Relaxed structures: B2Cl3I3

Hydrostatic pressure was applied to B2Cl3I3. The atoms and the lattice relaxed at each pressure.

B2Cl3I3 (Pm), relaxed in rVV10 (our DFT code):
{"group": "Pm", "cell": {"a": 6.445, "b": 6.85, "c": 6.663, "beta": 118.33}, "sites": [["B", "1a", 0.9943, 0, 0.0191], ["B", "1b", 0.7002, 0.5, 0.3297], ["Cl", "1a", 0.7219, 0, 0.0154], ["Cl", "1b", 0.6605, 0.5, 0.5722], ["Cl", "1b", 0.9852, 0.5, 0.3584], ["I", "1a", 0.0165, 0, 0.7083], ["I", "1a", 0.317, 0, 0.3343], ["I", "1b", 0.4012, 0.5, 0.9961]]}

B2Cl3I3 (Pm), relaxed in r2SCAN+D3(BJ) (our DFT code):
{"group": "Pm", "cell": {"a": 6.549, "b": 7.021, "c": 6.752, "beta": 118.36}, "sites": [["B", "1a", 0.998, 0, 0.0203], ["B", "1b", 0.6976, 0.5, 0.328], ["Cl", "1a", 0.7322, 0, 0.0179], ["Cl", "1b", 0.66, 0.5, 0.5661], ["Cl", "1b", 0.9758, 0.5, 0.3555], ["I", "1a", 0.0159, 0, 0.7146], ["I", "1a", 0.3124, 0, 0.3288], ["I", "1b", 0.4048, 0.5, 0.0023]]}

B2Cl3I3 (Pm), relaxed in optB86b-vdW (VASP):
{"group": "Pm", "cell": {"a": 6.489, "b": 6.886, "c": 6.655, "beta": 118.32}, "sites": [["B", "1a", 0.9963, 0, 0.0207], ["B", "1b", 0.6988, 0.5, 0.3281], ["Cl", "1a", 0.7273, 0, 0.0188], ["Cl", "1b", 0.6661, 0.5, 0.5739], ["Cl", "1b", 0.9781, 0.5, 0.3498], ["I", "1a", 0.0155, 0, 0.7095], ["I", "1a", 0.3165, 0, 0.3337], ["I", "1b", 0.398, 0.5, 0.9991]]}

B2Cl3I3 (Pm), relaxed in LDA (CP2K):
{"group": "Pm", "cell": {"a": 6.273, "b": 6.681, "c": 6.536, "beta": 117.97}, "sites": [["B", "1a", 0.9944, 0, 0.0219], ["B", "1b", 0.6995, 0.5, 0.3271], ["Cl", "1a", 0.7195, 0, 0.0213], ["Cl", "1b", 0.6556, 0.5, 0.5696], ["Cl", "1b", 0.9895, 0.5, 0.3579], ["I", "1a", 0.0167, 0, 0.7083], ["I", "1a", 0.3222, 0, 0.3357], ["I", "1b", 0.3993, 0.5, 0.9918]]}

B2Cl3I3 (Pm), at 1.5 GPa, relaxed in HSE06+D3 (VASP):
{"group": "Pm", "cell": {"a": 6.337, "b": 6.729, "c": 6.491, "beta": 118.23}, "sites": [["B", "1a", 0.9954, 0, 0.0212], ["B", "1b", 0.6993, 0.5, 0.3278], ["Cl", "1a", 0.7222, 0, 0.0181], ["Cl", "1b", 0.668, 0.5, 0.5784], ["Cl", "1b", 0.9812, 0.5, 0.3469], ["I", "1a", 0.0173, 0, 0.7077], ["I", "1a", 0.3187, 0, 0.3375], ["I", "1b", 0.3945, 0.5, 0.996]]}

B2Cl3I3 (Pm), at 1.5 GPa, relaxed in rVV10 (our DFT code):
{"group": "Pm", "cell": {"a": 6.283, "b": 6.507, "c": 6.397, "beta": 118.34}, "sites": [["B", "1a", 0.9921, 0, 0.0211], ["B", "1b", 0.7014, 0.5, 0.329], ["Cl", "1a", 0.7142, 0, 0.0193], ["Cl", "1b", 0.6694, 0.5, 0.5865], ["Cl", "1b", 0.9892, 0.5, 0.3481], ["I", "1a", 0.0142, 0, 0.6988], ["I", "1a", 0.3265, 0, 0.3433], ["I", "1b", 0.3897, 0.5, 0.9877]]}

B2Cl3I3 (Pm), at 1.5 GPa, relaxed in r2SCAN+D3(BJ) (our DFT code):
{"group": "Pm", "cell": {"a": 6.319, "b": 6.563, "c": 6.419, "beta": 118.42}, "sites": [["B", "1a", 0.9946, 0, 0.0204], ["B", "1b", 0.6999, 0.5, 0.3292], ["Cl", "1a", 0.7202, 0, 0.0192], ["Cl", "1b", 0.6699, 0.5, 0.5847], ["Cl", "1b", 0.9835, 0.5, 0.347], ["I", "1a", 0.014, 0, 0.701], ["I", "1a", 0.3236, 0, 0.3396], ["I", "1b", 0.3912, 0.5, 0.9925]]}

B2Cl3I3 (Pm), at 1.5 GPa, relaxed in LDA (CP2K):
{"group": "Pm", "cell": {"a": 6.14, "b": 6.334, "c": 6.284, "beta": 118.22}, "sites": [["B", "1a", 0.9911, 0, 0.0202], ["B", "1b", 0.7017, 0.5, 0.33], ["Cl", "1a", 0.7106, 0, 0.0191], ["Cl", "1b", 0.6671, 0.5, 0.588], ["Cl", "1b", 0.9933, 0.5, 0.3502], ["I", "1a", 0.0156, 0, 0.6964], ["I", "1a", 0.3295, 0, 0.3431], ["I", "1b", 0.3879, 0.5, 0.9864]]}

B2Cl3I3 (Pm), at 3 GPa, relaxed in HSE06+D3 (VASP):
{"group": "Pm", "cell": {"a": 6.189, "b": 6.442, "c": 6.297, "beta": 118.32}, "sites": [["B", "1a", 0.9932, 0, 0.0194], ["B", "1b", 0.7005, 0.5, 0.3305], ["Cl", "1a", 0.7143, 0, 0.0165], ["Cl", "1b", 0.6721, 0.5, 0.5907], ["Cl", "1b", 0.9867, 0.5, 0.345], ["I", "1a", 0.0168, 0, 0.6982], ["I", "1a", 0.3264, 0, 0.3419], ["I", "1b", 0.3866, 0.5, 0.9913]]}

B2Cl3I3 (Pm), at 3 GPa, relaxed in rVV10 (our DFT code):
{"group": "Pm", "cell": {"a": 6.19, "b": 6.314, "c": 6.244, "beta": 118.42}, "sites": [["B", "1a", 0.9904, 0, 0.0211], ["B", "1b", 0.7025, 0.5, 0.33], ["Cl", "1a", 0.7088, 0, 0.0191], ["Cl", "1b", 0.6747, 0.5, 0.5964], ["Cl", "1b", 0.9914, 0.5, 0.3426], ["I", "1a", 0.0137, 0, 0.6927], ["I", "1a", 0.3318, 0, 0.3477], ["I", "1b", 0.3834, 0.5, 0.9841]]}

B2Cl3I3 (Pm), at 3 GPa, relaxed in r2SCAN+D3(BJ) (our DFT code):
{"group": "Pm", "cell": {"a": 6.204, "b": 6.341, "c": 6.249, "beta": 118.51}, "sites": [["B", "1a", 0.9925, 0, 0.0198], ["B", "1b", 0.7012, 0.5, 0.3309], ["Cl", "1a", 0.7134, 0, 0.0181], ["Cl", "1b", 0.6751, 0.5, 0.5957], ["Cl", "1b", 0.987, 0.5, 0.3426], ["I", "1a", 0.0137, 0, 0.6937], ["I", "1a", 0.3294, 0, 0.3444], ["I", "1b", 0.3844, 0.5, 0.9885]]}

B2Cl3I3 (Pm), at 3 GPa, relaxed in LDA (CP2K):
{"group": "Pm", "cell": {"a": 6.059, "b": 6.147, "c": 6.137, "beta": 118.38}, "sites": [["B", "1a", 0.9888, 0, 0.0192], ["B", "1b", 0.7033, 0.5, 0.3321], ["Cl", "1a", 0.7047, 0, 0.0174], ["Cl", "1b", 0.6734, 0.5, 0.5992], ["Cl", "1b", 0.9954, 0.5, 0.3452], ["I", "1a", 0.0151, 0, 0.6897], ["I", "1a", 0.3341, 0, 0.3472], ["I", "1b", 0.3818, 0.5, 0.9837]]}

B2Cl3I3 (Pm), at 4.5 GPa, relaxed in HSE06+D3 (VASP):
{"group": "Pm", "cell": {"a": 6.096, "b": 6.255, "c": 6.164, "beta": 118.42}, "sites": [["B", "1a", 0.9916, 0, 0.0186], ["B", "1b", 0.7014, 0.5, 0.3322], ["Cl", "1a", 0.709, 0, 0.0157], ["Cl", "1b", 0.6754, 0.5, 0.5993], ["Cl", "1b", 0.9898, 0.5, 0.3426], ["I", "1a", 0.0164, 0, 0.6921], ["I", "1a", 0.3317, 0, 0.3452], ["I", "1b", 0.3813, 0.5, 0.9881]]}

B2Cl3I3 (Pm), at 4.5 GPa, relaxed in rVV10 (our DFT code):
{"group": "Pm", "cell": {"a": 6.121, "b": 6.177, "c": 6.134, "beta": 118.5}, "sites": [["B", "1a", 0.9889, 0, 0.0208], ["B", "1b", 0.7035, 0.5, 0.3313], ["Cl", "1a", 0.7045, 0, 0.0181], ["Cl", "1b", 0.6785, 0.5, 0.604], ["Cl", "1b", 0.9931, 0.5, 0.3388], ["I", "1a", 0.0135, 0, 0.6881], ["I", "1a", 0.3355, 0, 0.3506], ["I", "1b", 0.3792, 0.5, 0.9819]]}

B2Cl3I3 (Pm), at 4.5 GPa, relaxed in r2SCAN+D3(BJ) (our DFT code):
{"group": "Pm", "cell": {"a": 6.124, "b": 6.188, "c": 6.131, "beta": 118.59}, "sites": [["B", "1a", 0.9908, 0, 0.0192], ["B", "1b", 0.7024, 0.5, 0.3323], ["Cl", "1a", 0.7084, 0, 0.0168], ["Cl", "1b", 0.6788, 0.5, 0.6037], ["Cl", "1b", 0.9894, 0.5, 0.3393], ["I", "1a", 0.0136, 0, 0.6886], ["I", "1a", 0.3334, 0, 0.3476], ["I", "1b", 0.3799, 0.5, 0.9859]]}

B2Cl3I3 (Pm), at 4.5 GPa, relaxed in optB86b-vdW (VASP):
{"group": "Pm", "cell": {"a": 6.092, "b": 6.121, "c": 6.102, "beta": 118.62}, "sites": [["B", "1a", 0.019, 0, 0.9895], ["B", "1b", 0.3332, 0.5, 0.703], ["Cl", "1a", 0.0163, 0, 0.705], ["Cl", "1b", 0.3373, 0.5, 0.991], ["Cl", "1b", 0.6086, 0.5, 0.6809], ["I", "1a", 0.35, 0, 0.3369], ["I", "1a", 0.6853, 0, 0.0142], ["I", "1b", 0.9839, 0.5, 0.3762]]}

B2Cl3I3 (Pm), at 4.5 GPa, relaxed in LDA (CP2K):
{"group": "Pm", "cell": {"a": 5.998, "b": 6.014, "c": 6.029, "beta": 118.48}, "sites": [["B", "1a", 0.9872, 0, 0.019], ["B", "1b", 0.7046, 0.5, 0.3334], ["Cl", "1a", 0.7005, 0, 0.0165], ["Cl", "1b", 0.6776, 0.5, 0.6071], ["Cl", "1b", 0.9968, 0.5, 0.3408], ["I", "1a", 0.0146, 0, 0.6851], ["I", "1a", 0.3377, 0, 0.3502], ["I", "1b", 0.3776, 0.5, 0.9815]]}
